Relaxed structures: TiNiSi2

In TiNiSi2, every Ti atom was replaced by Zr or Mo. Each began in the structure of TiNiSi2, and the atoms and the lattice relaxed within its symmetry.

ZrNiSi2 (P4/nmm), relaxed in PBEsol (VASP):
{"group": "P4/nmm", "origin": 2, "cell": {"a": 3.669, "c": 8.826}, "sites": [["Ni", "2a", 0.25, 0.75, 0], ["Si", "2b", 0.25, 0.75, 0.5], ["Si", "2c", 0.25, 0.25, 0.1561], ["Zr", "2c", 0.25, 0.25, 0.74]]}

MoNiSi2 (P4/nmm), relaxed in PBEsol (VASP):
{"group": "P4/nmm", "origin": 2, "cell": {"a": 3.475, "c": 8.485}, "sites": [["Mo", "2c", 0.25, 0.25, 0.7184], ["Ni", "2a", 0.25, 0.75, 0], ["Si", "2b", 0.25, 0.75, 0.5], ["Si", "2c", 0.25, 0.25, 0.174]]}

MoNiSi2 (P4/nmm), held on the lattice of TiNiSi2, relaxed in r2SCAN (VASP):
{"group": "P4/nmm", "origin": 2, "cell": {"a": 3.576, "c": 8.292}, "sites": [["Mo", "2c", 0.25, 0.25, 0.7209], ["Ni", "2a", 0.25, 0.75, 0], ["Si", "2b", 0.25, 0.75, 0.5], ["Si", "2c", 0.25, 0.25, 0.1701]]}

MoNiSi2 (P4/nmm), held on the lattice of TiNiSi2, relaxed in PBEsol (VASP):
{"group": "P4/nmm", "origin": 2, "cell": {"a": 3.565, "c": 8.186}, "sites": [["Mo", "2c", 0.25, 0.25, 0.7227], ["Ni", "2a", 0.25, 0.75, 0], ["Si", "2b", 0.25, 0.75, 0.5], ["Si", "2c", 0.25, 0.25, 0.1727]]}
